Computed properties of V3Ru4Ni (I4/mmm)

The starting structure is a calculated one from the Alexandria database (agm006076660).

How was it computed?
We optimised the atoms and lattice with plane-wave r2SCAN in our DFT code, keeping the symmetry. We then ran the hybrid HSE06 (our DFT code) on the result. For comparison we relaxed it with PBEsol (our DFT code) and the machine-learned potential SevenNet-l3i5.

Computing times, on virtual CPUs of a shared AMD EPYC server
Method | k-points | One run
r2SCAN (our DFT code) | 10×10×10 | 76 s on 1 CPU
r2SCAN (VASP) | 10×10×10 | not given
PBEsol (our DFT code) | 10×10×10 | 42 s on 1 CPU
r2SCAN+rVV10 (our DFT code) | 10×10×10 | 47 s on 1 CPU
HSE06 (our DFT code) | 10×10×10 | 48 s on 16 CPUs
SevenNet-l3i5 | n/a | under 1 s on 1 CPU
One run is the wall time to compute the 8-atom cell from scratch, at fixed geometry with those k-points, plus any analysis of its bands, orbitals and charges, which differs between methods.

The properties listed below are for a state with no moment on Ni. HSE06 tends to make a metal's bands too wide and its moments too large, so a GGA is often nearer to measurement. The density of states is a broadened average over interpolated bands, and can be 20% or more from the value at the Fermi level itself.

Where are the atoms?
The crystal is tetragonal (I4/mmm). Its primitive cell in fractional coordinates:
a, b, c = 4.211, 4.211, 6.595 Å; α, β, γ = 108.62°, 71.38°, 90°
V 0 0 0
V 0.261 0.739 0.4779
V 0.739 0.261 0.5221
Ni 0.5 0.5 0
Ru 0.6287 0.8713 0.7427
Ru 0.3713 0.1287 0.2573
Ru 0.1287 0.3713 0.7427
Ru 0.8713 0.6287 0.2573

What is known of its stability?
At 0 K, PBEsol finds it unstable, with imaginary vibration at the zone centre (down to 54i cm⁻¹).

What does the calculation predict?
Property | Method and value
Formation energy (eV/atom) | r2SCAN gives −0.256, PBEsol gives −0.192, SevenNet-l3i5 gives −0.224
Volume per atom (Å³) | r2SCAN gives 13.04, PBEsol gives 12.85, SevenNet-l3i5 gives 13.36
Bulk modulus (GPa) | PBEsol gives 273, SevenNet-l3i5 gives 240
Density of states at E_F (states/eV per atom) | r2SCAN gives 0.97, HSE06 gives 0.49, PBEsol gives 1.01
Shear modulus (GPa) | PBEsol gives 110, SevenNet-l3i5 gives 63
Debye temperature from elasticity (K) | PBEsol gives 473, SevenNet-l3i5 gives 364

It has no band gap in r2SCAN, and the states at the Fermi level are mainly Ru d, Ni d and V d. It has none in HSE06 either.